Relaxed structures from a DFT study of Ru on Ca's site in CaF2 (Fm-3m)

They can include metastable forms and reference structures, such as a clean host or a free molecule. Learned potentials proposed many of the starting structures, and made any amorphous part.

A periodic cell (Ca19F40Ru, atomic moments summing to 3.9 μB), relaxed in r2SCAN:
60
Lattice="-2.7192 5.4383 8.1575 8.1575 5.4383 2.7192 -8.1575 5.4383 -2.7192" pbc="T T T"
F -4.082 4.082 -1.359
F -6.806 6.815 -1.364
F -4.08 6.798 -1.359
Ru 0 0.002 0.001
Ca -2.726 2.722 0
Ca -5.447 5.439 -0.008
Ca 0.001 5.439 0.001
Ca -2.723 8.157 0
F -4.08 4.083 1.359
F -1.359 4.081 1.363
F 1.361 4.082 1.362
F 4.083 4.081 1.36
F -6.795 6.802 1.357
F -4.08 6.797 1.359
F -1.36 6.796 1.362
F 1.36 6.798 1.362
F -4.075 9.516 1.362
F -1.349 9.502 1.354
F 1.35 9.503 1.354
Ca 0.001 2.723 2.729
Ca -2.725 5.438 2.725
Ca 2.727 5.441 2.723
Ca -5.438 8.157 2.721
Ca 0 8.155 2.729
Ca -2.707 10.877 2.709
F -1.359 4.081 4.083
F 1.361 4.085 4.082
F -4.08 6.801 4.082
F -1.359 6.796 4.082
F 1.36 6.794 4.083
F 4.084 6.8 4.082
F 6.808 6.814 4.073
F -9.525 9.503 4.087
F -6.802 9.516 4.077
F -4.078 9.523 4.076
F -1.358 9.52 4.077
F 1.362 9.515 4.076
F -4.078 12.232 4.076
F -1.358 12.236 4.077
Ca -0.009 5.44 5.449
Ca -2.718 8.162 5.429
Ca 2.722 8.16 5.437
Ca -5.443 10.875 5.435
Ca 0.008 10.879 5.433
Ca -2.719 13.593 5.43
F -4.068 6.814 6.804
F -1.368 6.815 6.804
F 1.358 6.801 6.797
F -4.077 9.518 6.797
F -1.357 9.52 6.797
F 1.362 9.52 6.799
F 4.078 9.515 6.802
F -4.079 12.234 6.797
F -1.358 12.236 6.797
F 1.363 12.233 6.8
Ca 0.007 8.159 8.16
Ca 2.731 10.877 8.167
Ca 0.009 13.594 8.16
F 4.09 9.502 9.523
F 1.365 12.235 9.518

A periodic cell (Ca19F40Ru, charge +2), relaxed in r2SCAN:
60
Lattice="-2.7192 5.4383 8.1575 8.1575 5.4383 2.7192 -8.1575 5.4383 -2.7192" pbc="T T T"
F -6.964 6.637 -1.527
F -4.159 4.068 -1.339
F -4.159 6.81 -1.339
Ca -2.741 2.755 0.015
Ca -5.416 5.439 0.039
Ca 0.001 5.44 0.001
Ca -2.739 8.124 0.015
F -1.19 9.682 1.193
F 1.193 9.682 1.193
F -6.796 6.809 1.289
F -1.351 4.045 1.394
F 1.394 4.044 1.352
F -4.068 4.089 1.397
F -4.067 6.79 1.396
F -1.352 6.833 1.394
F 1.394 6.834 1.353
F -4.007 9.507 1.361
Ca 0.016 2.757 2.743
Ca 2.769 5.439 2.714
Ca 0.016 8.123 2.742
Ca -5.437 8.158 2.72
Ca -2.756 10.877 2.74
Ca -2.714 5.439 2.769
F 6.968 6.636 3.912
F -1.379 9.506 3.999
F 1.362 9.508 4.009
F -1.38 12.249 3.999
F 1.398 4.089 4.07
F 1.397 6.789 4.07
F 4.151 6.809 4.081
F -6.867 9.507 4.078
F -4.114 9.527 4.09
F -4.114 12.227 4.089
F -1.339 4.067 4.16
F -4.08 6.809 4.15
F -1.338 6.81 4.161
F -9.684 9.682 4.247
Ca 0.039 5.439 5.419
Ca -2.734 8.193 5.416
Ca 2.72 8.158 5.439
Ca -5.486 10.877 5.444
Ca -0.004 10.878 5.39
Ca -2.734 13.562 5.418
F 1.29 6.809 6.797
F -4.111 9.482 6.806
F -1.366 9.483 6.765
F 1.351 9.527 6.761
F 1.351 12.227 6.763
F -4.111 12.271 6.806
F -1.366 12.272 6.764
F 4.078 9.507 6.869
F -3.91 6.636 6.968
F -1.527 6.636 6.967
Ca 0.024 8.194 8.142
Ca 2.7 10.877 8.121
Ca 0.022 13.562 8.142
Ru -2.717 5.438 8.157
F 1.44 9.506 9.498
F 1.441 12.248 9.497
F 4.247 9.681 9.687

A periodic cell (Ca19F40Ru, charge +4), relaxed in r2SCAN:
60
Lattice="-2.7192 5.4383 8.1575 8.1575 5.4383 2.7192 -8.1575 5.4383 -2.7192" pbc="T T T"
F -6.724 6.144 -1.635
F -4.281 4.067 -1.308
F -4.211 6.831 -1.291
Ru -0.008 0.02 -0.001
Ca -2.793 2.83 0.028
Ca 0.002 5.44 0
Ca -2.767 8.051 0.033
Ca -5.316 5.443 0.186
F -1.536 10.18 0.937
F -0.754 1.498 1.018
F 0.655 9.374 1.005
F -6.797 6.83 1.221
F 1.425 3.991 1.349
F -1.353 4.089 1.447
F 1.427 6.791 1.362
F -1.341 6.883 1.437
F -3.994 9.462 1.361
F -4.036 4.087 1.485
F -4.026 6.774 1.487
Ca 2.861 5.426 2.68
Ca -5.435 8.148 2.724
Ca 0.033 2.876 2.829
Ca -2.897 10.865 2.791
Ca -2.688 5.445 2.862
Ca 0.046 7.986 2.85
F -1.395 9.496 3.86
F 1.365 9.492 3.939
F -1.403 12.234 3.862
F 1.478 4.109 4.056
F 1.504 6.76 4.072
F 4.233 6.813 4.057
F -6.883 9.464 4.081
F -4.189 9.548 4.104
F -4.218 12.196 4.083
F -4.07 6.828 4.224
F -1.319 4.057 4.296
F -1.308 6.798 4.304
F -9.362 10.205 4.475
Ca -2.746 8.317 5.334
Ca -0.024 10.883 5.299
Ca -2.762 13.421 5.305
Ca 0.189 5.427 5.363
Ca 2.721 8.159 5.438
Ca -5.574 10.864 5.478
F -1.358 9.531 6.712
F 1.325 9.527 6.675
F 1.315 12.21 6.678
F -1.375 12.326 6.723
F 1.21 6.814 6.821
F -4.14 9.433 6.811
F -4.143 12.233 6.798
F 4.078 9.49 6.932
F -4.165 6.199 7.097
F -3.408 14.867 7.084
F -1.977 6.973 7.191
Ca 2.61 10.88 7.982
Ca 0.08 8.272 8.13
Ca 0.05 13.49 8.128
F 1.491 12.269 9.449
F 1.566 9.504 9.469

A periodic cell (Ca19F40Ru, charge +4, atomic moments summing to 1.9 μB), relaxed in r2SCAN:
60
Lattice="-2.7192 5.4383 8.1575 8.1575 5.4383 2.7192 -8.1575 5.4383 -2.7192" pbc="T T T"
F -6.898 6.345 -1.538
F -4.267 4.067 -1.311
F -4.232 6.82 -1.306
Ru -0.004 0.015 -0.002
Ca -2.795 2.837 0.026
Ca 0.001 5.441 0.002
Ca -2.782 8.043 0.024
Ca -5.362 5.437 0.153
F -0.971 1.368 1.06
F 0.902 9.518 1.082
F -1.338 9.983 1.09
F -6.803 6.83 1.242
F 1.418 3.999 1.349
F -1.356 4.078 1.432
F 1.426 6.801 1.361
F -1.347 6.879 1.422
F -3.981 9.474 1.356
F -4.053 4.096 1.467
F -4.048 6.767 1.465
Ca 2.848 5.426 2.684
Ca -5.436 8.154 2.722
Ca 0.027 2.849 2.804
Ca -2.686 5.445 2.847
Ca 0.035 8.016 2.82
Ca -2.868 10.871 2.782
F -1.4 9.496 3.896
F -1.405 12.24 3.894
F 1.355 9.491 3.959
F 1.462 4.109 4.058
F 1.479 6.765 4.068
F 4.213 6.816 4.062
F -6.895 9.475 4.086
F -4.176 9.549 4.103
F -4.194 12.204 4.09
F -4.068 6.829 4.2
F -1.315 4.057 4.26
F -1.31 6.803 4.27
F -9.551 9.997 4.333
Ca -0.026 10.884 5.312
Ca -2.752 13.458 5.339
Ca 0.154 5.432 5.375
Ca 2.721 8.157 5.439
Ca -2.742 8.287 5.357
Ca -5.564 10.866 5.475
F -1.358 9.521 6.725
F 1.341 9.536 6.692
F 1.335 12.204 6.698
F -1.37 12.319 6.737
F 1.229 6.815 6.816
F -4.134 9.443 6.808
F -4.141 12.243 6.798
F 4.087 9.491 6.915
F -3.986 6.373 6.991
F -3.638 14.984 7.049
F -1.754 6.824 7.121
Ca 2.652 10.875 8.012
Ca 0.082 8.276 8.13
Ca 0.066 13.481 8.135
F 1.549 9.505 9.471
F 1.512 12.258 9.464

A periodic cell (Ca19F40Ru, charge -2), relaxed in r2SCAN:
60
Lattice="-2.7192 5.4383 8.1575 8.1575 5.4383 2.7192 -8.1575 5.4383 -2.7192" pbc="T T T"
F -6.658 6.924 -1.205
Ca -2.741 2.644 -0.012
Ca -5.45 5.439 -0.033
Ca -0.013 5.439 0.006
Ca -2.741 8.234 -0.011
F -4.09 4.079 1.343
F -1.375 4.092 1.324
F -4.09 6.799 1.343
F -1.375 6.786 1.324
F 1.332 4.123 1.372
F -6.791 6.791 1.435
F 1.332 6.754 1.372
F -4.171 9.466 1.417
F -1.38 9.385 1.489
F 1.499 9.392 1.514
Ca -2.724 10.877 2.634
Ca 0.055 2.722 2.718
Ca -2.728 5.439 2.675
Ca 2.787 5.439 2.721
Ru 6.817 5.439 2.712
Ca 0.055 8.155 2.718
Ca -5.444 8.137 2.755
F -9.372 9.389 3.911
F -1.359 4.088 3.995
F -4.075 6.785 4.046
F -1.359 6.79 3.996
F 1.354 4.083 4.096
F 1.354 6.795 4.096
F 3.987 6.849 4.136
F -6.732 9.531 4.092
F -4.037 9.514 4.077
F -1.324 9.529 4.105
F -4.038 12.24 4.077
F -1.324 12.225 4.105
F 6.777 6.931 4.207
F 1.366 9.525 4.154
Ca -2.66 8.158 5.42
Ca -2.66 13.597 5.42
Ca -0.022 5.439 5.456
Ca 2.714 8.179 5.474
Ca -5.386 10.877 5.451
Ca 0.006 10.877 5.473
F -1.215 6.927 6.63
F -4.103 6.93 6.653
F 1.425 6.785 6.811
F -6.732 9.535 6.784
F -4.043 9.527 6.788
F 1.351 9.511 6.829
F 4.083 9.53 6.766
F -1.356 9.552 6.82
F -6.732 12.219 6.784
F -4.043 12.227 6.788
F -1.356 12.202 6.82
F 1.351 12.243 6.829
Ca -0.053 8.094 8.159
Ca 2.683 10.877 8.25
Ca -0.053 13.66 8.159
F 4.055 9.386 9.372
F 1.249 9.458 9.477
F 1.249 12.296 9.477

A periodic cell (Ca19F40Ru, charge -4), relaxed in r2SCAN:
60
Lattice="-2.7192 5.4383 8.1575 8.1575 5.4383 2.7192 -8.1575 5.4383 -2.7192" pbc="T T T"
Ru -7.901 5.714 -1.538
Ca -2.754 2.727 -0.07
F -5.576 7.98 -0.115
Ca -2.904 8.145 -0.1
Ca -5.615 5.598 -0.018
F -1.369 6.725 1.246
F -4.116 4.059 1.31
F -1.434 4.105 1.25
F 1.2 4.186 1.333
F 1.315 6.83 1.321
F 1.545 9.441 1.332
F -3.998 6.753 1.398
F 3.978 6.781 1.392
F -4.137 9.646 1.356
F -1.705 9.187 1.468
F -6.812 6.754 1.683
Ca -2.691 5.399 2.637
Ca -5.382 8.186 2.611
Ca -0.011 8.316 2.635
Ca 0.151 2.532 2.73
Ca 2.637 5.372 2.684
Ca -2.53 10.891 2.671
F -1.38 6.793 3.931
F -9.358 9.364 3.89
F -1.401 4.08 3.995
F -4.079 6.762 4
F 1.326 6.812 4.012
F 4.046 6.807 4.044
F -6.714 9.465 4.034
F -4.018 9.491 4.017
F -4.039 12.233 4.025
F 1.295 4.14 4.144
F 6.685 6.98 4.06
F 1.376 9.457 4.143
F -1.381 9.469 4.192
F -1.394 12.256 4.198
Ca -5.386 10.835 5.341
Ca -0.04 5.444 5.398
Ca -2.738 8.095 5.431
Ca 2.712 8.12 5.407
Ca -2.73 13.629 5.448
Ca -0.022 10.797 5.471
F -1.207 6.934 6.531
F -4.275 6.923 6.607
F -6.705 12.117 6.639
F 1.426 6.71 6.714
F -6.715 9.484 6.7
F -4.05 9.541 6.723
F 4.079 9.511 6.723
F -4.068 12.193 6.72
F 1.368 9.454 6.775
F -1.362 12.189 6.818
F -1.385 9.506 6.857
F 1.362 12.199 6.894
Ca 2.709 10.843 8.146
Ca -2.76 10.883 8.12
Ca 0.021 13.6 8.108
Ca -0.258 7.95 8.352
F 3.897 9.357 9.372
F 1.283 9.588 9.408

A periodic cell (Ca19F40Ru, charge -3, atomic moments summing to 1.2 μB), relaxed in r2SCAN:
60
Lattice="-2.7192 5.4383 8.1575 8.1575 5.4383 2.7192 -8.1575 5.4383 -2.7192" pbc="T T T"
Ru -7.896 5.728 -1.742
F -5.62 7.951 -0.169
Ca -2.75 2.716 -0.058
Ca -2.868 8.155 -0.087
Ca -5.538 5.606 -0.017
F -4.125 4.07 1.303
F -1.414 4.063 1.283
F 1.213 4.204 1.317
F -1.363 6.718 1.271
F 1.322 6.843 1.323
F -4 6.75 1.393
F 3.993 6.791 1.384
F 1.477 9.481 1.362
F -4.15 9.617 1.363
F -1.672 9.219 1.474
F -6.838 6.722 1.621
Ca -5.416 8.152 2.613
Ca 0.162 2.607 2.728
Ca -2.697 5.393 2.652
Ca 2.651 5.371 2.683
Ca -0.043 8.228 2.651
Ca -2.625 10.86 2.68
F -9.394 9.404 3.948
F -1.381 4.062 4.003
F -4.085 6.762 4.016
F -1.383 6.78 3.951
F 1.325 6.806 4.015
F -6.727 9.467 4.046
F -4.037 9.481 4.025
F -4.042 12.225 4.03
F 1.291 4.136 4.143
F 4.054 6.801 4.058
F 6.716 6.917 4.09
F 1.348 9.477 4.088
F -1.377 12.229 4.132
F -1.375 9.485 4.16
Ca -0.04 5.438 5.426
Ca -2.732 8.093 5.438
Ca 2.694 8.136 5.4
Ca -5.404 10.836 5.354
Ca -2.715 13.629 5.448
Ca -0.021 10.805 5.478
F -1.194 6.951 6.549
F 1.428 6.73 6.726
F -4.222 6.897 6.669
F -6.759 9.5 6.739
F -4.073 9.533 6.734
F 4.078 9.502 6.721
F -6.695 12.121 6.656
F -4.068 12.193 6.728
F -1.394 9.522 6.839
F 1.356 9.461 6.78
F -1.362 12.197 6.801
F 1.363 12.206 6.879
Ca -2.767 10.883 8.117
Ca 0.006 13.608 8.12
Ca 2.734 10.851 8.166
Ca -0.172 8.017 8.309
F 3.929 9.365 9.383
F 1.305 9.588 9.418

A periodic cell (Ca19F40Ru, charge -1, atomic moments summing to 0.9 μB), relaxed in r2SCAN:
60
Lattice="-2.7192 5.4383 8.1575 8.1575 5.4383 2.7192 -8.1575 5.4383 -2.7192" pbc="T T T"
F -6.711 6.904 -1.244
Ca -2.742 2.762 -0.012
Ca -5.483 5.439 -0.028
Ca -2.742 8.115 -0.013
F -4.091 4.081 1.346
F -1.363 4.098 1.335
F -4.091 6.797 1.346
F -1.363 6.78 1.334
F 1.355 4.112 1.363
F 4.058 4.066 1.358
F -6.797 6.796 1.419
F 1.355 6.766 1.364
F 4.058 6.812 1.357
F -4.083 9.512 1.371
F -1.411 9.388 1.489
F 1.447 9.412 1.475
Ca 0.047 2.736 2.732
Ca -2.718 5.439 2.697
Ca 2.731 5.439 2.717
Ru 6.879 5.439 2.716
Ca 0.047 8.142 2.733
Ca -5.436 8.158 2.732
Ca -2.722 10.877 2.759
F -1.358 4.089 4.022
F -4.075 6.794 4.045
F -1.358 6.788 4.023
F -9.419 9.421 3.962
F 1.377 4.085 4.091
F 1.376 6.793 4.091
F 4.074 6.804 4.091
F -6.746 9.525 4.087
F -4.051 9.515 4.078
F -1.332 9.525 4.106
F 1.362 9.52 4.139
F -4.051 12.239 4.078
F -1.332 12.229 4.106
F 6.746 6.929 4.208
Ca -2.666 8.156 5.424
Ca -5.412 10.877 5.437
Ca -2.666 13.597 5.424
Ca -0.017 5.438 5.464
Ca 2.721 8.157 5.451
Ca 0.006 10.877 5.465
F -4.134 6.923 6.661
F -1.263 6.894 6.681
F 1.411 6.79 6.806
F -6.761 9.538 6.786
F -4.054 9.532 6.787
F -1.356 9.542 6.814
F 1.355 9.507 6.816
F 4.083 9.521 6.764
F -6.762 12.216 6.785
F -4.054 12.222 6.787
F -1.356 12.212 6.814
F 1.356 12.246 6.817
Ca 2.689 10.876 8.124
Ca -0.037 8.11 8.16
Ca -2.712 10.877 8.157
Ca -0.036 13.644 8.16
F 4.024 9.392 9.381

A periodic cell (Ca19F40Ru, charge +1, atomic moments summing to 1 μB), relaxed in r2SCAN:
60
Lattice="-2.7192 5.4383 8.1575 8.1575 5.4383 2.7192 -8.1575 5.4383 -2.7192" pbc="T T T"
F -6.92 6.686 -1.597
F -4.156 4.065 -1.335
F -4.154 6.799 -1.337
Ca -2.718 2.711 0.012
Ca -5.442 5.434 0.014
Ca -0.001 5.435 0.004
Ru 0 10.873 0.007
Ca -2.753 8.121 0.056
F 1.122 9.624 1.244
F -6.798 6.804 1.289
F -1.359 3.979 1.384
F 1.386 4.042 1.366
F -4.067 4.073 1.373
F -1.362 6.704 1.355
F -4.1 6.771 1.408
F 1.39 6.83 1.354
F -4.132 9.506 1.36
F -1.471 9.382 1.47
Ca 0.006 2.728 2.729
Ca 2.739 5.431 2.717
Ca -0.037 8.125 2.732
Ca -5.455 8.163 2.734
Ca -2.742 10.822 2.741
Ca -2.725 5.42 2.754
F 6.91 6.536 3.97
F -1.374 6.789 4.047
F 1.367 9.508 4.018
F -1.371 12.247 4.025
F -1.352 4.065 4.141
F 1.344 4.082 4.076
F 1.391 6.801 4.068
F 4.139 6.795 4.082
F -6.863 9.519 4.084
F -4.11 9.511 4.099
F -1.348 9.523 4.119
F -4.068 12.231 4.091
F -4.091 6.804 4.15
F -9.632 9.773 4.198
Ca 0.019 5.492 5.424
Ca -2.686 8.182 5.438
Ca 2.734 8.151 5.434
Ca -5.46 10.879 5.448
Ca 0.003 10.893 5.413
Ca -2.731 13.586 5.436
F -1.249 6.927 6.699
F 1.411 6.807 6.808
F -4.113 9.482 6.812
F 1.378 9.541 6.759
F -1.36 9.608 6.809
F 1.346 12.237 6.793
F -4.109 12.269 6.801
F -1.365 12.334 6.783
F -3.84 6.684 6.926
F 4.076 9.509 6.877
Ca 0.028 8.193 8.109
Ca 2.721 10.877 8.157
Ca 0.001 13.599 8.154
F 1.429 9.511 9.502
F 1.434 12.248 9.504
F 4.198 9.624 9.767

A periodic cell (Ca19F40Ru, charge +3, atomic moments summing to 1 μB), relaxed in r2SCAN:
60
Lattice="-2.7192 5.4383 8.1575 8.1575 5.4383 2.7192 -8.1575 5.4383 -2.7192" pbc="T T T"
F -6.997 6.591 -1.549
F -4.2 4.067 -1.328
F -4.2 6.811 -1.328
Ru 0.001 0.002 0
Ca -2.774 2.799 0.024
Ca 0.001 5.439 0.001
Ca -2.774 8.079 0.024
Ca -5.393 5.439 0.089
F -1.166 9.726 1.163
F 1.161 9.726 1.17
F -6.8 6.817 1.265
F -1.35 4.036 1.408
F 1.408 4.036 1.351
F -4.064 4.097 1.426
F -4.063 6.781 1.426
F -1.35 6.842 1.407
F 1.408 6.843 1.352
F -3.983 9.499 1.357
Ca 2.801 5.439 2.707
Ca -5.437 8.158 2.72
Ca 0.024 2.8 2.776
Ca -2.705 5.439 2.802
Ca 0.024 8.078 2.777
Ca -2.807 10.877 2.763
F 6.991 6.591 3.882
F -1.389 9.505 3.956
F 1.358 9.5 3.985
F -1.389 12.25 3.957
F 1.426 4.098 4.066
F 1.426 6.78 4.066
F 4.175 6.817 4.077
F -6.892 9.499 4.082
F -4.143 9.536 4.093
F -4.144 12.218 4.093
F -1.328 4.066 4.202
F -4.075 6.817 4.174
F -1.328 6.811 4.202
F -9.708 9.725 4.277
Ca 0.089 5.439 5.395
Ca -2.741 8.238 5.383
Ca 2.72 8.158 5.439
Ca -0.012 10.878 5.358
Ca -2.741 13.517 5.383
Ca -5.519 10.877 5.452
F 1.346 9.536 6.733
F 1.347 12.219 6.733
F 1.266 6.817 6.802
F -4.125 9.474 6.807
F -1.367 9.475 6.751
F -4.125 12.28 6.808
F -1.368 12.28 6.751
F 4.082 9.499 6.893
F -3.879 6.591 6.989
F -1.551 6.592 6.996
Ca 0.057 8.238 8.135
Ca 2.676 10.877 8.07
Ca 0.057 13.518 8.135
F 1.483 9.505 9.487
F 1.482 12.249 9.486
F 4.28 9.725 9.708

A periodic cell (Ca19F40Ru, charge +5, atomic moments summing to 0.9 μB), relaxed in r2SCAN:
60
Lattice="-2.7192 5.4383 8.1575 8.1575 5.4383 2.7192 -8.1575 5.4383 -2.7192" pbc="T T T"
F -6.726 6.179 -1.632
F -4.267 4.068 -1.31
F -4.199 6.83 -1.291
Ru 0.008 0.031 0.002
Ca -2.795 2.832 0.025
Ca 0.005 5.436 0.004
Ca -2.767 8.06 0.029
Ca -5.309 5.441 0.177
F -1.525 10.209 0.939
F -0.744 1.522 0.992
F 0.662 9.418 1.05
F -6.779 6.83 1.222
F 1.415 4.002 1.351
F -1.36 4.086 1.445
F 1.415 6.807 1.365
F -1.341 6.881 1.431
F -3.982 9.468 1.368
F -4.029 4.092 1.49
F -4.014 6.779 1.488
Ca 2.868 5.43 2.693
Ca -5.432 8.156 2.724
Ca 0.037 2.878 2.837
Ca -2.893 10.873 2.8
Ca -2.693 5.443 2.883
Ca 0.043 7.987 2.864
F -1.39 9.501 3.866
F 1.38 9.491 3.943
F -1.39 12.236 3.865
F 1.482 4.11 4.059
F 1.503 6.761 4.072
F 4.233 6.819 4.065
F -6.884 9.467 4.077
F -4.19 9.548 4.108
F -4.21 12.199 4.093
F -4.085 6.83 4.224
F -1.318 4.063 4.297
F -1.317 6.799 4.3
F -9.338 10.212 4.506
Ca -2.744 8.316 5.329
Ca -0.015 10.88 5.283
Ca -2.75 13.425 5.301
Ca 0.185 5.435 5.365
Ca 2.725 8.152 5.442
Ca -5.576 10.869 5.473
F -1.348 9.524 6.72
F 1.321 9.53 6.675
F 1.306 12.217 6.679
F -1.368 12.319 6.734
F 1.218 6.818 6.82
F -4.123 9.441 6.813
F -4.124 12.247 6.801
F 4.071 9.491 6.942
F -4.14 6.18 7.079
F -3.368 14.858 7.114
F -1.964 6.964 7.175
Ca 2.601 10.879 7.987
Ca 0.087 8.268 8.139
Ca 0.057 13.499 8.137
F 1.559 9.506 9.475
F 1.49 12.268 9.456

A periodic cell (Ca19F40Ru, charge +1, atomic moments summing to 1 μB), relaxed in r2SCAN:
60
Lattice="-2.7192 5.4383 8.1575 8.1575 5.4383 2.7192 -8.1575 5.4383 -2.7192" pbc="T T T"
Ru -8.153 5.441 -2.715
F -4.136 4.069 -1.347
F -6.696 6.922 -1.253
Ca -2.723 2.732 0.009
Ca 0.004 5.436 0.002
Ca -5.415 5.498 0.022
Ca -2.718 8.132 -0.036
F -1.227 9.634 1.121
F 1.249 9.776 1.244
F -4.066 4.087 1.348
F -1.359 4.044 1.392
F 4.049 4.085 1.37
F 1.361 4.171 1.364
F -6.795 6.813 1.411
F -4.058 6.806 1.393
F -1.346 6.834 1.393
F 1.387 6.902 1.355
F -4.006 9.508 1.369
Ca 0.06 2.755 2.747
Ca -2.709 5.433 2.748
Ca 2.756 5.46 2.725
Ca -5.425 8.154 2.74
Ca 0.014 8.162 2.724
Ca -2.725 10.873 2.717
F 7.045 6.684 3.956
F -1.374 9.506 3.999
F 1.366 9.523 4.013
F -1.375 12.242 4.005
F 1.408 4.105 4.098
F -4.073 6.797 4.146
F 1.376 6.803 4.067
F 4.163 6.807 4.083
F -6.873 9.513 4.076
F -4.085 9.515 4.094
F -4.117 12.213 4.062
F -1.332 4.074 4.155
F -1.338 6.814 4.159
F -9.757 9.634 4.206
Ca 0.012 5.447 5.442
Ca -2.721 8.156 5.441
Ca 2.714 8.165 5.421
Ca -5.467 10.859 5.436
Ca 0.001 10.882 5.415
Ca -2.769 13.567 5.409
F 4.083 9.506 6.75
F 1.297 6.809 6.79
F -4.097 9.417 6.802
F -1.362 9.485 6.767
F 1.348 9.512 6.771
F -4.067 12.148 6.796
F -6.757 12.234 6.789
F 1.355 12.231 6.811
F -1.353 12.274 6.769
F -3.958 6.54 6.918
F -1.483 6.682 7.04
Ca 2.707 10.823 8.136
Ca 0.016 13.59 8.148
Ca 0.004 8.181 8.197
F 3.984 9.395 9.414
F 1.426 12.249 9.507

A periodic cell (Ca19F40Ru, charge +4), relaxed in HSE06:
60
Lattice="-2.7192 5.4383 8.1575 8.1575 5.4383 2.7192 -8.1575 5.4383 -2.7192" pbc="T T T"
F -6.74 6.124 -1.65
F -4.29 4.066 -1.297
F -4.214 6.833 -1.284
Ru -0.006 0.021 0.001
Ca -2.805 2.841 0.033
Ca 0.002 5.441 0.001
Ca -2.783 8.038 0.035
Ca -5.324 5.446 0.189
F -1.519 10.209 0.928
F -0.728 1.49 1.001
F 0.63 9.396 1.004
F -6.803 6.833 1.211
F 1.435 3.977 1.348
F 1.434 6.785 1.358
F -1.345 6.899 1.445
F -3.994 9.459 1.36
F -4.043 4.091 1.486
F -1.353 4.099 1.456
F -4.036 6.767 1.491
Ca 2.869 5.424 2.681
Ca -5.436 8.152 2.722
Ca 0.028 2.883 2.835
Ca -2.905 10.861 2.792
Ca -2.691 5.446 2.871
Ca 0.051 7.978 2.855
F -1.402 9.49 3.852
F 1.365 9.491 3.93
F -1.42 12.233 3.858
F 1.471 4.111 4.056
F 1.507 6.759 4.077
F 4.245 6.814 4.058
F -6.882 9.46 4.083
F -4.185 9.549 4.104
F -4.221 12.196 4.081
F -4.066 6.832 4.234
F -1.312 4.052 4.304
F -1.294 6.797 4.307
F -9.376 10.226 4.489
Ca -2.741 8.323 5.327
Ca -0.022 10.886 5.289
Ca -2.766 13.416 5.302
Ca 0.193 5.423 5.366
Ca 2.722 8.161 5.438
Ca -5.583 10.863 5.478
F -1.359 9.541 6.702
F 1.331 9.53 6.672
F 1.323 12.205 6.672
F -1.371 12.341 6.715
F 1.198 6.815 6.82
F -4.149 9.419 6.812
F -4.15 12.228 6.803
F 4.078 9.49 6.941
F -4.145 6.167 7.103
F -3.376 14.875 7.102
F -1.997 6.954 7.196
Ca 2.614 10.883 7.975
Ca 0.091 8.282 8.126
Ca 0.066 13.476 8.126
F 1.494 12.27 9.443
F 1.575 9.504 9.457

A periodic cell (Ca19F40Ru, charge +3, net moment 1 μB), relaxed in HSE06:
60
Lattice="-2.7192 5.4383 8.1575 8.1575 5.4383 2.7192 -8.1575 5.4383 -2.7192" pbc="T T T"
F -7.022 6.584 -1.56
F -4.206 4.065 -1.321
F -4.205 6.813 -1.322
Ca -2.775 2.802 0.024
Ca 0.001 5.438 0.001
Ca -2.776 8.076 0.024
Ca -5.397 5.439 0.089
F -1.143 9.732 1.148
F 1.135 9.733 1.159
F -6.799 6.82 1.261
F -1.352 4.035 1.414
F 1.415 4.035 1.353
F -4.066 4.099 1.426
F -4.065 6.779 1.427
F -1.351 6.844 1.413
F 1.415 6.844 1.353
F -3.977 9.497 1.358
Ca 2.81 5.439 2.708
Ca -5.437 8.157 2.72
Ca 0.025 2.803 2.777
Ca -2.707 5.439 2.81
Ca 0.025 8.075 2.779
Ca -2.807 10.878 2.758
F 7.013 6.584 3.868
F -1.397 9.503 3.953
F 1.359 9.497 3.979
F -1.397 12.251 3.953
F 1.428 4.1 4.069
F 1.428 6.778 4.069
F 4.18 6.82 4.077
F -6.897 9.497 4.082
F -4.144 9.538 4.091
F -4.145 12.217 4.091
F -1.32 4.065 4.206
F -4.076 6.82 4.179
F -1.32 6.813 4.206
F -9.73 9.732 4.292
Ca -0.01 10.877 5.35
Ca 0.089 5.439 5.401
Ca -2.742 8.239 5.382
Ca 2.72 8.159 5.439
Ca -2.742 13.515 5.381
Ca -5.527 10.877 5.451
F -1.366 9.474 6.745
F 1.349 9.538 6.733
F 1.349 12.217 6.732
F -1.366 12.282 6.745
F 1.26 6.82 6.801
F -4.132 9.474 6.806
F -4.132 12.282 6.806
F 4.081 9.497 6.898
F -3.855 6.584 7
F -1.572 6.584 7.011
Ca 0.058 8.241 8.134
Ca 2.681 10.878 8.07
Ca 0.059 13.514 8.134
Ru -2.719 5.442 8.156
F 1.488 9.503 9.48
F 1.487 12.252 9.48
F 4.305 9.732 9.72
